YTaMo3W (R3m)

This crystal was modelled from YTaW4 (F-43m; itself made from ZrMo2 by substitution) by replacing 75% of the W by Mo in an ordered pattern.

We optimised the atoms and lattice with plane-wave PBEsol in VASP, keeping the symmetry. We then ran r2SCAN (VASP) on the result. For comparison we relaxed it with the machine-learned potential MACE-MPA-0.

Computing times, on virtual CPUs of a shared server
Method | k-points | One run
PBEsol (VASP) | 9×9×9 | 3.9 min on 1 CPU
r2SCAN (VASP) | 9×9×9 | 2.8 min on 6 CPUs
MACE-MPA-0 | n/a | under 1 s on 1 CPU
One run is the wall time to compute the 6-atom cell from scratch, at fixed geometry with those k-points, plus any analysis of its bands, orbitals and charges, which differs between methods.

The density of states is a broadened average over interpolated bands, and can be 20% or more from the value at the Fermi level itself.

The crystal is trigonal (R3m). Its primitive cell in fractional coordinates:
a, b, c = 5.324, 5.324, 5.35 Å; α, β, γ = 60.16°, 60.16°, 60°
Y 0.5002 0.5002 0.4995
Ta 0.75 0.75 0.75
Mo 0.6252 0.125 0.1248
Mo 0.125 0.125 0.1248
Mo 0.125 0.6252 0.1248
W 0.1246 0.1246 0.6262

Property | Method and value
Formation energy (eV/atom) | PBEsol gives 0.097, MACE-MPA-0 gives 0.091
Volume per atom (Å³) | PBEsol gives 17.91, MACE-MPA-0 gives 18.37
Bulk modulus (GPa) | MACE-MPA-0 gives 181
Density of states within 0.4 eV of E_F (states/eV per atom) | PBEsol gives 0.58, r2SCAN gives 0.51

It has no band gap in PBEsol.

At 0 K, MACE-MPA-0 finds no imaginary vibration in a supercell of 48 atoms. In PBEsol it is unstable against its elements.